Relaxed structures: Y4Ag2ZnAl

Films of Y4Ag2ZnAl with (10-10) faces were cut to different thicknesses. Each has the bulk's composition, and bare surfaces. Indices refer to the conventional cell of the ordered crystal (R-3m). On the cubic axes of the simpler crystal in which Al and Zn aren't told apart, (10-10) is of the type {211}. The in-plane lattice was held at the bulk's, and all atoms relaxed.

Y4Ag2ZnAl (R-3m), relaxed in PBEsol:
{"group": "R-3m", "cell": {"a": 5.06, "c": 24.764}, "sites": [["Ag", "6c", 0, 0, 0.2471], ["Al", "3b", 0, 0, 0.5], ["Y", "6c", 0, 0, 0.1229], ["Y", "6c", 0, 0, 0.373], ["Zn", "3a", 0, 0, 0]]}

The (10-10) surface of Y4Ag2ZnAl (R-3m), 4.4 Å film, relaxed in r2SCAN:
24
Lattice="5.1198 0 0 0 25.0523 0 0 0 15.9218" pbc="T T F"
Y 2.56 23.973 6.415
Y 2.56 5.113 6.458
Y 2.56 17.584 6.502
Y 2.56 11.163 6.652
Al 2.56 20.825 6.685
Zn 2.56 8.199 6.84
Ag 2.56 14.462 6.827
Ag 2.56 2.043 6.858
Ag 0 22.66 7.472
Y 0 7.424 7.852
Al 0 4.175 7.961
Y 0 13.671 7.959
Zn 0 16.702 7.961
Y 0 19.732 7.963
Y 0 0.927 8.07
Ag 0 10.743 8.449
Zn 2.56 0.151 9.082
Ag 2.56 6.308 9.064
Ag 2.56 18.941 9.094
Al 2.56 12.578 9.237
Y 2.56 22.24 9.269
Y 2.56 15.819 9.419
Y 2.56 3.238 9.464
Y 2.56 9.43 9.507

The (10-10) surface of Y4Ag2ZnAl (R-3m), 4.4 Å film, relaxed in PBEsol:
24
Lattice="5.0603 0 0 0 24.7637 0 0 0 15.9218" pbc="T T F"
Y 2.53 5.035 6.445
Y 2.53 17.386 6.513
Y 2.53 23.738 6.473
Y 2.53 11.051 6.656
Al 2.53 20.611 6.687
Zn 2.53 8.11 6.794
Ag 2.53 2.041 6.915
Ag 2.53 14.311 6.857
Ag 0 22.415 7.504
Y 0 7.323 7.816
Al 0 4.127 7.961
Y 0 13.502 7.969
Zn 0 16.509 7.961
Y 0 19.516 7.953
Y 0 0.932 8.106
Ag 0 10.603 8.418
Ag 2.53 6.214 9.006
Zn 2.53 0.144 9.128
Ag 2.53 18.708 9.064
Al 2.53 12.407 9.235
Y 2.53 21.968 9.266
Y 2.53 9.28 9.449
Y 2.53 15.632 9.409
Y 2.53 3.22 9.477

The (10-10) surface of Y4Ag2ZnAl (R-3m), 5.8 Å film, relaxed in r2SCAN:
32
Lattice="5.1198 0 0 0 25.0523 0 0 0 17.3827" pbc="T T F"
Y 2.56 5.23 6.486
Ag 2.56 2.158 6.747
Y 2.56 11.24 6.676
Zn 2.56 8.314 6.795
Al 2.56 20.881 6.759
Y 2.56 23.974 6.772
Ag 2.56 14.496 6.857
Y 2.56 17.63 6.894
Y 0 7.428 7.713
Ag 0 22.655 7.75
Y 0 1.163 7.809
Al 0 4.252 7.778
Y 0 19.724 7.809
Y 0 13.489 7.913
Zn 0 16.511 7.918
Ag 0 10.455 8.073
Ag 2.56 6.247 9.309
Zn 2.56 0.191 9.464
Y 2.56 3.213 9.47
Al 2.56 12.45 9.604
Y 2.56 15.539 9.574
Ag 2.56 19.099 9.633
Y 2.56 22.029 9.574
Y 2.56 9.274 9.67
Ag 0 2.205 10.525
Y 0 24.124 10.488
Zn 0 8.388 10.588
Ag 0 14.544 10.636
Y 0 17.78 10.61
Al 0 20.873 10.624
Y 0 5.462 10.707
Y 0 11.472 10.897

The (10-10) surface of Y4Ag2ZnAl (R-3m), 5.8 Å film, relaxed in PBEsol:
32
Lattice="5.0603 0 0 0 24.7637 0 0 0 17.3827" pbc="T T F"
Y 2.53 5.192 6.554
Y 2.53 11.164 6.682
Ag 2.53 2.166 6.819
Zn 2.53 8.25 6.79
Al 2.53 20.666 6.795
Y 2.53 23.711 6.778
Ag 2.53 14.369 6.869
Y 2.53 17.451 6.875
Y 0 1.094 7.843
Al 0 4.153 7.789
Y 0 7.314 7.764
Y 0 19.464 7.815
Ag 0 22.387 7.757
Y 0 13.329 7.892
Zn 0 16.32 7.909
Ag 0 10.314 8.031
Ag 2.53 6.195 9.352
Zn 2.53 0.189 9.473
Y 2.53 3.18 9.491
Y 2.53 15.415 9.539
Y 2.53 9.195 9.619
Al 2.53 12.356 9.594
Ag 2.53 18.886 9.626
Y 2.53 21.809 9.567
Ag 0 2.14 10.514
Y 0 23.821 10.508
Zn 0 8.259 10.593
Ag 0 14.344 10.564
Y 0 17.562 10.605
Al 0 20.607 10.588
Y 0 5.345 10.701
Y 0 11.317 10.829

The (10-10) surface of Y4Ag2ZnAl (R-3m), 7.3 Å film, relaxed in r2SCAN:
40
Lattice="5.1198 0 0 0 25.0523 0 0 0 18.8436" pbc="T T F"
Y 2.56 5.219 6.484
Y 2.56 17.648 6.506
Y 2.56 11.317 6.593
Y 2.56 23.909 6.627
Ag 2.56 2.046 6.742
Zn 2.56 8.304 6.653
Ag 2.56 14.515 6.725
Al 2.56 20.782 6.65
Al 0 4.167 7.736
Ag 0 22.729 7.731
Y 0 7.371 7.794
Y 0 13.604 7.886
Zn 0 16.709 7.895
Y 0 1.024 8.047
Ag 0 10.544 8.048
Y 0 19.705 7.982
Zn 2.56 0 9.422
Y 2.56 3.119 9.391
Ag 2.56 6.203 9.406
Y 2.56 9.291 9.45
Al 2.56 12.526 9.422
Y 2.56 15.761 9.394
Ag 2.56 18.849 9.438
Y 2.56 21.934 9.453
Ag 0 14.508 10.795
Y 0 24.029 10.796
Y 0 5.348 10.862
Zn 0 8.343 10.949
Y 0 11.449 10.957
Ag 0 2.323 11.113
Y 0 17.682 11.05
Al 0 20.886 11.107
Ag 2.56 10.538 12.119
Ag 2.56 23.006 12.102
Y 2.56 1.143 12.216
Al 2.56 4.27 12.193
Zn 2.56 16.749 12.191
Y 2.56 7.404 12.338
Y 2.56 13.735 12.251
Y 2.56 19.833 12.36

The (10-10) surface of Y4Ag2ZnAl (R-3m), 7.3 Å film, relaxed in PBEsol:
40
Lattice="5.0603 0 0 0 24.7637 0 0 0 18.8436" pbc="T T F"
Y 2.53 5.15 6.528
Y 2.53 11.21 6.615
Y 2.53 17.449 6.57
Al 2.53 20.574 6.641
Y 2.53 23.669 6.629
Zn 2.53 8.214 6.652
Ag 2.53 2.044 6.791
Ag 2.53 14.367 6.79
Ag 0 22.477 7.738
Al 0 4.105 7.783
Y 0 7.254 7.84
Y 0 13.428 7.903
Zn 0 16.483 7.904
Y 0 19.476 7.983
Y 0 0.999 8.059
Ag 0 10.41 8.075
Zn 2.53 0 9.422
Y 2.53 3.063 9.422
Ag 2.53 6.101 9.398
Y 2.53 9.184 9.42
Al 2.53 12.382 9.422
Y 2.53 15.58 9.423
Ag 2.53 18.662 9.445
Y 2.53 21.7 9.421
Ag 0 14.354 10.768
Y 0 23.765 10.785
Y 0 5.288 10.861
Zn 0 8.28 10.94
Y 0 11.336 10.941
Y 0 17.51 11.004
Ag 0 2.287 11.105
Al 0 20.659 11.061
Ag 2.53 10.397 12.054
Ag 2.53 22.72 12.053
Y 2.53 1.095 12.215
Al 2.53 4.19 12.203
Y 2.53 13.554 12.229
Zn 2.53 16.55 12.191
Y 2.53 7.314 12.274
Y 2.53 19.614 12.316
